Relaxed structures: SnPt3Se8

In SnPt3Se8, every Se atom was replaced by S or Te. Each began in the structure of SnPt3Se8, and the atoms and the lattice relaxed within its symmetry.

SnPt3Se8 (C2/m), relaxed in rVV10 (our DFT code):
{"group": "C2/m", "cell": {"a": 22.45, "b": 3.855, "c": 6.674, "beta": 106.96}, "sites": [["Pt", "2a", 0, 0, 0], ["Pt", "4i", 0.2492, 0.5, 0.7484], ["Se", "4i", 0.0658, 0.5, 0.2128], ["Se", "4i", 0.071, 0, 0.7579], ["Se", "4i", 0.1883, 0, 0.5211], ["Se", "4i", 0.1904, 0.5, 0.0264], ["Sn", "2d", 0, 0.5, 0.5]]}

SnPt3Se8 (C2/m), relaxed in r2SCAN+D3(BJ)-ATM (our DFT code):
{"group": "C2/m", "cell": {"a": 23.525, "b": 3.747, "c": 6.482, "beta": 105.7}, "sites": [["Pt", "2a", 0, 0, 0], ["Pt", "4i", 0.2495, 0.5, 0.7493], ["Se", "4i", 0.0614, 0.5, 0.2087], ["Se", "4i", 0.0664, 0, 0.7524], ["Se", "4i", 0.1924, 0, 0.5256], ["Se", "4i", 0.1936, 0.5, 0.0292], ["Sn", "2d", 0, 0.5, 0.5]]}

SnPt3Se8 (C2/m), relaxed in rev-vdW-DF2 (CP2K):
{"group": "C2/m", "cell": {"a": 22.335, "b": 3.821, "c": 6.613, "beta": 106.92}, "sites": [["Pt", "2a", 0, 0, 0], ["Pt", "4i", 0.2492, 0.5, 0.7484], ["Se", "4i", 0.0658, 0.5, 0.2114], ["Se", "4i", 0.0713, 0, 0.7596], ["Se", "4i", 0.1885, 0, 0.5213], ["Se", "4i", 0.1905, 0.5, 0.0264], ["Sn", "2d", 0, 0.5, 0.5]]}

SnPt3S8 (C2/m), relaxed in r2SCAN+D3(BJ) (our DFT code):
{"group": "C2/m", "cell": {"a": 22.371, "b": 3.575, "c": 6.183, "beta": 105.85}, "sites": [["Pt", "2a", 0, 0, 0], ["Pt", "4i", 0.2496, 0.5, 0.7496], ["S", "4i", 0.0607, 0.5, 0.2083], ["S", "4i", 0.0652, 0, 0.7509], ["S", "4i", 0.1931, 0, 0.5263], ["S", "4i", 0.1941, 0.5, 0.0292], ["Sn", "2d", 0, 0.5, 0.5]]}

SnPt3S8 (C2/m), relaxed in rVV10 (our DFT code):
{"group": "C2/m", "cell": {"a": 21.952, "b": 3.654, "c": 6.324, "beta": 106.53}, "sites": [["Pt", "2a", 0, 0, 0], ["Pt", "4i", 0.2495, 0.5, 0.7494], ["S", "4i", 0.063, 0.5, 0.2103], ["S", "4i", 0.0676, 0, 0.7541], ["S", "4i", 0.191, 0, 0.524], ["S", "4i", 0.1923, 0.5, 0.0275], ["Sn", "2d", 0, 0.5, 0.5]]}

SnPt3S8 (C2/m), relaxed in r2SCAN+D3(BJ)-ATM (our DFT code):
{"group": "C2/m", "cell": {"a": 22.725, "b": 3.576, "c": 6.184, "beta": 105.6}, "sites": [["Pt", "2a", 0, 0, 0], ["Pt", "4i", 0.2497, 0.5, 0.7497], ["S", "4i", 0.0597, 0.5, 0.2071], ["S", "4i", 0.0642, 0, 0.75], ["S", "4i", 0.1941, 0, 0.5274], ["S", "4i", 0.1949, 0.5, 0.0299], ["Sn", "2d", 0, 0.5, 0.5]]}

SnPt3Te8 (C2/m), relaxed in r2SCAN+D3(BJ) (our DFT code):
{"group": "C2/m", "cell": {"a": 23.224, "b": 4.073, "c": 7.042, "beta": 107.26}, "sites": [["Pt", "2a", 0, 0, 0], ["Pt", "4i", 0.2487, 0.5, 0.7465], ["Sn", "2d", 0, 0.5, 0.5], ["Te", "4i", 0.0669, 0.5, 0.2107], ["Te", "4i", 0.0733, 0, 0.7621], ["Te", "4i", 0.1877, 0, 0.5208], ["Te", "4i", 0.1911, 0.5, 0.0278]]}

SnPt3Te8 (C2/m), relaxed in rVV10 (our DFT code):
{"group": "C2/m", "cell": {"a": 23.492, "b": 4.169, "c": 7.215, "beta": 107.67}, "sites": [["Pt", "2a", 0, 0, 0], ["Pt", "4i", 0.2486, 0.5, 0.7459], ["Sn", "2d", 0, 0.5, 0.5], ["Te", "4i", 0.0678, 0.5, 0.2107], ["Te", "4i", 0.0744, 0, 0.7654], ["Te", "4i", 0.187, 0, 0.5194], ["Te", "4i", 0.1905, 0.5, 0.0266]]}

SnPt3Te8 (C2/m), relaxed in r2SCAN+D3(BJ)-ATM (our DFT code):
{"group": "C2/m", "cell": {"a": 23.452, "b": 4.074, "c": 7.044, "beta": 107.03}, "sites": [["Pt", "2a", 0, 0, 0], ["Pt", "4i", 0.2488, 0.5, 0.7467], ["Sn", "2d", 0, 0.5, 0.5], ["Te", "4i", 0.0663, 0.5, 0.2096], ["Te", "4i", 0.0727, 0, 0.7615], ["Te", "4i", 0.1884, 0, 0.5215], ["Te", "4i", 0.1917, 0.5, 0.0285]]}

SnPt3Te8 (C2/m), relaxed in rev-vdW-DF2 (CP2K):
{"group": "C2/m", "cell": {"a": 23.625, "b": 4.137, "c": 7.16, "beta": 107.39}, "sites": [["Pt", "2a", 0, 0, 0], ["Pt", "4i", 0.2487, 0.5, 0.7461], ["Sn", "2d", 0, 0.5, 0.5], ["Te", "4i", 0.0674, 0.5, 0.2098], ["Te", "4i", 0.0739, 0, 0.7654], ["Te", "4i", 0.1874, 0, 0.5197], ["Te", "4i", 0.1907, 0.5, 0.0268]]}

SnPt3S8 (C2/m), held on the lattice of SnPt3Se8, relaxed in r2SCAN+D3(BJ) (our DFT code):
{"group": "C2/m", "cell": {"a": 23.145, "b": 3.747, "c": 6.483, "beta": 105.96}, "sites": [["Pt", "2a", 0, 0, 0], ["Pt", "4i", 0.2498, 0.5, 0.7501], ["S", "4i", 0.056, 0.5, 0.1999], ["S", "4i", 0.0601, 0, 0.7484], ["S", "4i", 0.1988, 0, 0.5329], ["S", "4i", 0.1993, 0.5, 0.0338], ["Sn", "2d", 0, 0.5, 0.5]]}

SnPt3S8 (C2/m), held on the lattice of SnPt3Se8, relaxed in rVV10 (our DFT code):
{"group": "C2/m", "cell": {"a": 22.441, "b": 3.855, "c": 6.675, "beta": 106.97}, "sites": [["Pt", "2a", 0, 0, 0], ["Pt", "4i", 0.2498, 0.5, 0.75], ["S", "4i", 0.059, 0.5, 0.2013], ["S", "4i", 0.063, 0, 0.7532], ["S", "4i", 0.1965, 0, 0.5305], ["S", "4i", 0.1972, 0.5, 0.0317], ["Sn", "2d", 0, 0.5, 0.5]]}

SnPt3S8 (C2/m), held on the lattice of SnPt3Se8, relaxed in r2SCAN+D3(BJ)-ATM (our DFT code):
{"group": "C2/m", "cell": {"a": 23.53, "b": 3.746, "c": 6.482, "beta": 105.68}, "sites": [["Pt", "2a", 0, 0, 0], ["Pt", "4i", 0.2499, 0.5, 0.7501], ["S", "4i", 0.0551, 0.5, 0.1988], ["S", "4i", 0.0591, 0, 0.7474], ["S", "4i", 0.1997, 0, 0.5339], ["S", "4i", 0.2001, 0.5, 0.0346], ["Sn", "2d", 0, 0.5, 0.5]]}
